Relaxed structures: Hf5SSe9

In Hf5SSe9, every Hf atom was replaced by Ti, Zr or Sn. Each began in the structure of Hf5SSe9, and the atoms and the lattice relaxed within its symmetry.

Hf5SSe9 (P3m1), relaxed in rVV10:
{"group": "P3m1", "cell": {"a": 3.782, "c": 30.835}, "sites": [["Hf", "1a", 0, 0, 0.0018], ["Hf", "1a", 0, 0, 0.2042], ["Hf", "1a", 0, 0, 0.3974], ["Hf", "1a", 0, 0, 0.5989], ["Hf", "1a", 0, 0, 0.8003], ["S", "1b", "1/3", "2/3", 0.2487], ["Se", "1b", "1/3", "2/3", 0.0535], ["Se", "1b", "1/3", "2/3", 0.4491], ["Se", "1b", "1/3", "2/3", 0.6506], ["Se", "1b", "1/3", "2/3", 0.852], ["Se", "1c", "2/3", "1/3", 0.1517], ["Se", "1c", "2/3", "1/3", 0.3458], ["Se", "1c", "2/3", "1/3", 0.5472], ["Se", "1c", "2/3", "1/3", 0.7487], ["Se", "1c", "2/3", "1/3", 0.9501]]}

Ti5SSe9 (P3m1), relaxed in rVV10:
{"group": "P3m1", "cell": {"a": 3.566, "c": 30.143}, "sites": [["S", "1b", "1/3", "2/3", 0.2488], ["Se", "1b", "1/3", "2/3", 0.0533], ["Se", "1b", "1/3", "2/3", 0.4488], ["Se", "1b", "1/3", "2/3", 0.6504], ["Se", "1b", "1/3", "2/3", 0.8519], ["Se", "1c", "2/3", "1/3", 0.1518], ["Se", "1c", "2/3", "1/3", 0.3457], ["Se", "1c", "2/3", "1/3", 0.5473], ["Se", "1c", "2/3", "1/3", 0.7487], ["Se", "1c", "2/3", "1/3", 0.9501], ["Ti", "1a", 0, 0, 0.0018], ["Ti", "1a", 0, 0, 0.205], ["Ti", "1a", 0, 0, 0.3972], ["Ti", "1a", 0, 0, 0.5988], ["Ti", "1a", 0, 0, 0.8003]]}

Zr5SSe9 (P3m1), relaxed in r2SCAN+D3(BJ):
{"group": "P3m1", "cell": {"a": 3.773, "c": 30.692}, "sites": [["S", "1b", "1/3", "2/3", 0.2484], ["Se", "1b", "1/3", "2/3", 0.0528], ["Se", "1b", "1/3", "2/3", 0.4489], ["Se", "1b", "1/3", "2/3", 0.6502], ["Se", "1b", "1/3", "2/3", 0.8515], ["Se", "1c", "2/3", "1/3", 0.1519], ["Se", "1c", "2/3", "1/3", 0.3465], ["Se", "1c", "2/3", "1/3", 0.5478], ["Se", "1c", "2/3", "1/3", 0.7491], ["Se", "1c", "2/3", "1/3", 0.9504], ["Zr", "1a", 0, 0, 0.0016], ["Zr", "1a", 0, 0, 0.2039], ["Zr", "1a", 0, 0, 0.3977], ["Zr", "1a", 0, 0, 0.599], ["Zr", "1a", 0, 0, 0.8003]]}

Zr5SSe9 (P3m1), relaxed in rVV10:
{"group": "P3m1", "cell": {"a": 3.809, "c": 30.718}, "sites": [["S", "1b", "1/3", "2/3", 0.249], ["Se", "1b", "1/3", "2/3", 0.0539], ["Se", "1b", "1/3", "2/3", 0.4498], ["Se", "1b", "1/3", "2/3", 0.6512], ["Se", "1b", "1/3", "2/3", 0.8525], ["Se", "1c", "2/3", "1/3", 0.151], ["Se", "1c", "2/3", "1/3", 0.3454], ["Se", "1c", "2/3", "1/3", 0.5468], ["Se", "1c", "2/3", "1/3", 0.7481], ["Se", "1c", "2/3", "1/3", 0.9495], ["Zr", "1a", 0, 0, 0.0017], ["Zr", "1a", 0, 0, 0.2042], ["Zr", "1a", 0, 0, 0.3976], ["Zr", "1a", 0, 0, 0.599], ["Zr", "1a", 0, 0, 0.8003]]}

Sn5SSe9 (P3m1), relaxed in r2SCAN+D3(BJ):
{"group": "P3m1", "cell": {"a": 3.808, "c": 31.003}, "sites": [["S", "1b", "1/3", "2/3", 0.2495], ["Se", "1b", "1/3", "2/3", 0.053], ["Se", "1b", "1/3", "2/3", 0.4479], ["Se", "1b", "1/3", "2/3", 0.6495], ["Se", "1b", "1/3", "2/3", 0.8512], ["Se", "1c", "2/3", "1/3", 0.153], ["Se", "1c", "2/3", "1/3", 0.3461], ["Se", "1c", "2/3", "1/3", 0.5477], ["Se", "1c", "2/3", "1/3", 0.7494], ["Se", "1c", "2/3", "1/3", 0.9511], ["Sn", "1a", 0, 0, 0.002], ["Sn", "1a", 0, 0, 0.2037], ["Sn", "1a", 0, 0, 0.3969], ["Sn", "1a", 0, 0, 0.5986], ["Sn", "1a", 0, 0, 0.8003]]}

Sn5SSe9 (P3m1), relaxed in rVV10:
{"group": "P3m1", "cell": {"a": 3.915, "c": 30.147}, "sites": [["S", "1b", "1/3", "2/3", 0.2524], ["Se", "1b", "1/3", "2/3", 0.056], ["Se", "1b", "1/3", "2/3", 0.4501], ["Se", "1b", "1/3", "2/3", 0.6519], ["Se", "1b", "1/3", "2/3", 0.8539], ["Se", "1c", "2/3", "1/3", 0.151], ["Se", "1c", "2/3", "1/3", 0.343], ["Se", "1c", "2/3", "1/3", 0.5447], ["Se", "1c", "2/3", "1/3", 0.7467], ["Se", "1c", "2/3", "1/3", 0.9488], ["Sn", "1a", 0, 0, 0.0024], ["Sn", "1a", 0, 0, 0.2043], ["Sn", "1a", 0, 0, 0.3964], ["Sn", "1a", 0, 0, 0.5982], ["Sn", "1a", 0, 0, 0.8003]]}

Ti5SSe9 (P3m1), held on the lattice of Hf5SSe9, relaxed in r2SCAN+D3(BJ):
{"group": "P3m1", "cell": {"a": 3.74, "c": 30.869}, "sites": [["S", "1b", "1/3", "2/3", 0.2433], ["Se", "1b", "1/3", "2/3", 0.0473], ["Se", "1b", "1/3", "2/3", 0.445], ["Se", "1b", "1/3", "2/3", 0.6468], ["Se", "1b", "1/3", "2/3", 0.8471], ["Se", "1c", "2/3", "1/3", 0.1556], ["Se", "1c", "2/3", "1/3", 0.3513], ["Se", "1c", "2/3", "1/3", 0.5532], ["Se", "1c", "2/3", "1/3", 0.7535], ["Se", "1c", "2/3", "1/3", 0.9537], ["Ti", "1a", 0, 0, 0.0006], ["Ti", "1a", 0, 0, 0.2042], ["Ti", "1a", 0, 0, 0.3982], ["Ti", "1a", 0, 0, 0.6], ["Ti", "1a", 0, 0, 0.8003]]}

Ti5SSe9 (P3m1), held on the lattice of Hf5SSe9, relaxed in rVV10:
{"group": "P3m1", "cell": {"a": 3.783, "c": 30.824}, "sites": [["S", "1b", "1/3", "2/3", 0.2432], ["Se", "1b", "1/3", "2/3", 0.0482], ["Se", "1b", "1/3", "2/3", 0.4464], ["Se", "1b", "1/3", "2/3", 0.6484], ["Se", "1b", "1/3", "2/3", 0.8484], ["Se", "1c", "2/3", "1/3", 0.1538], ["Se", "1c", "2/3", "1/3", 0.3505], ["Se", "1c", "2/3", "1/3", 0.5525], ["Se", "1c", "2/3", "1/3", 0.7525], ["Se", "1c", "2/3", "1/3", 0.9524], ["Ti", "1a", 0, 0, 0.0004], ["Ti", "1a", 0, 0, 0.204], ["Ti", "1a", 0, 0, 0.3984], ["Ti", "1a", 0, 0, 0.6004], ["Ti", "1a", 0, 0, 0.8005]]}
